Orthorhombic WMoC from first principles

The starting structure is that of Mo2C (Pbcn), with 1/2 of the Mo replaced by W in one ordered arrangement.

r2SCAN: meta-GGA DFT (VASP), gave the structure
PBEsol: plane-wave DFT (VASP), relaxed for itself
PBE+SOC: plane-wave DFT (GPAW), at the r2SCAN geometry
PET-MAD-S 1.6: machine-learned potential, relaxed for itself

Computing times, on virtual CPUs of a shared server
Method | k-points | One run
r2SCAN (VASP) | 6×6×5 | not given
r2SCAN (GPAW) | 6×6×5 | 4.9 min on 8 CPUs
PBEsol (VASP) | 6×6×5 | not given
PBE+SOC (GPAW) | 6×6×5 | 2.9 min on 8 CPUs
r2SCAN+rVV10 (VASP) | 6×6×5 | not given
PET-MAD-S 1.6 | n/a | under 1 s on 1 CPU
One run is the wall time to compute the 12-atom cell from scratch, at fixed geometry with those k-points, plus any analysis of its bands, orbitals and charges, which differs between methods.

The density of states is a broadened average over interpolated bands, and can be 20% or more from the value at the Fermi level itself. The formation energy's elemental references include diamond-cubic C.

The crystal is orthorhombic (Pnc2). Its primitive cell in extended XYZ format, in Å:
12
Lattice="5.2169 0 0 0 4.73 0 0 0 6.0635" pbc="T T T"
C 0 2.365 5.331
C 2.608 0 3.774
C 2.608 2.365 0.742
C 0 0 2.299
Mo 4.331 1.219 3.773
Mo 0.886 3.511 3.773
Mo 0.886 3.584 0.741
Mo 4.331 1.146 0.741
W 3.493 3.563 5.318
W 1.724 1.167 5.318
W 1.724 1.198 2.286
W 3.493 3.532 2.286

Property | r2SCAN | PBEsol | PBE+SOC | PET-MAD-S 1.6
Formation energy (eV/atom) | −0.110 | −0.155 | n/a | −0.096
Bulk modulus (GPa) | n/a | n/a | n/a | 294
Density of states within 0.4 eV of E_F (states/eV per atom) | 0.50 | 0.52 | 0.54 | n/a

At 0 K, PET-MAD-S 1.6 finds no imaginary vibration in a supercell of 48 atoms.